Mg3SnSTeSe2 (Cm)

This crystal was derived from Pb3SnSSe3 (Cm; itself made from PbSe by substitution) by replacing Pb by Mg, then replacing 33.3% of the Se by Te in an ordered pattern.

HSE06: hybrid DFT (VASP), gave the structure
r2SCAN: meta-GGA DFT (VASP), relaxed for itself
PET-MAD-S 1.6: machine-learned potential, relaxed for itself

Computing times, on virtual CPUs of a shared Intel Xeon server
Method | k-points | One run
HSE06 (VASP) | 3×3×2 | 6.1 min on 2 CPUs
r2SCAN (VASP) | 7×7×4 | 5.8 min on 2 CPUs
OFR2 (VASP) | 7×7×4 | 4.8 min on 1 CPU
mBJ (VASP) | 7×7×4 | 4.3 min on 1 CPU
MN15 (VASP) | 4×4×2 | 5.3 min on 8 CPUs
PET-MAD-S 1.6 | n/a | under 1 s on 1 CPU
One run is the wall time to compute the 8-atom cell from scratch, at fixed geometry with those k-points, plus any analysis of its bands, orbitals and charges, which differs between methods. Semilocal runs correct the energies, forces and stresses of HSE06 (VASP) for a coarse k-mesh, and a single run's time leaves them out.

Spin-orbit coupling is left out of the properties listed below, though the crystal holds Te. The formation energy's elemental references include the S8 molecule. Optical values are for the mean permittivity over polarisations, from direct transitions, broadened by 0.1 eV or more, and lack excitons, local fields and phonons. They have a k-mesh of their own (10×10×6), which can leave them a few per cent off. For HSE06 they come from its own bands, often on a coarser mesh. The onset of absorption is not the band gap. In tests on known crystals, it was typically 23% too low in PBEsol and 8% too low in r2SCAN, but 9% too high with the hybrid HSE06. The HSE06 k-mesh is coarse, which can put its gap about 0.1 eV off.

data_Mg3SnSTeSe2
_symmetry_space_group_name_H-M 'Cm'
_symmetry_Int_Tables_number 8
_cell_length_a 13.204
_cell_length_b 3.989
_cell_length_c 7.108
_cell_angle_alpha 90
_cell_angle_beta 100.24
_cell_angle_gamma 90
loop_
_atom_site_label
_atom_site_fract_x
_atom_site_fract_y
_atom_site_fract_z
S1 0.3776 0 0.1343
Te1 0.888 0 0.6157
Se1 0.6169 0 0.9152
Se2 0.1244 0 0.3643
Sn1 0.2397 0 0.7616
Mg1 0.9938 0 0.0214
Mg2 0.5035 0 0.4518
Mg3 0.7561 0 0.2358

At 0 K, PET-MAD-S 1.6 finds no imaginary vibration in a supercell of 64 atoms. Its HSE06 energy of mixing from Mg3SnSSe3 and Mg3SnSTe3 in the Cm structure is +12 meV/atom.

Method | Band gap (eV) | Formation energy (eV/atom) | Volume per atom (Å³) | Onset of strong absorption (10 per μm), in eV
HSE06 | 0.99 | −1.014 | 23.03 | 2.41
r2SCAN | 0.84 | −1.060 | 23.20 | 2.15
PET-MAD-S 1.6 | n/a | −1.079 | 23.19 | n/a

In HSE06 the gap is indirect. MN15 typically makes a semiconductor's gap 1.1 eV too wide. The hybrid MN15 in the program VASP disagrees on the band gap, giving 2.60 eV. All-electron LDA (VWN) in the program FLEUR disagrees on the band gap, giving 0.50 eV.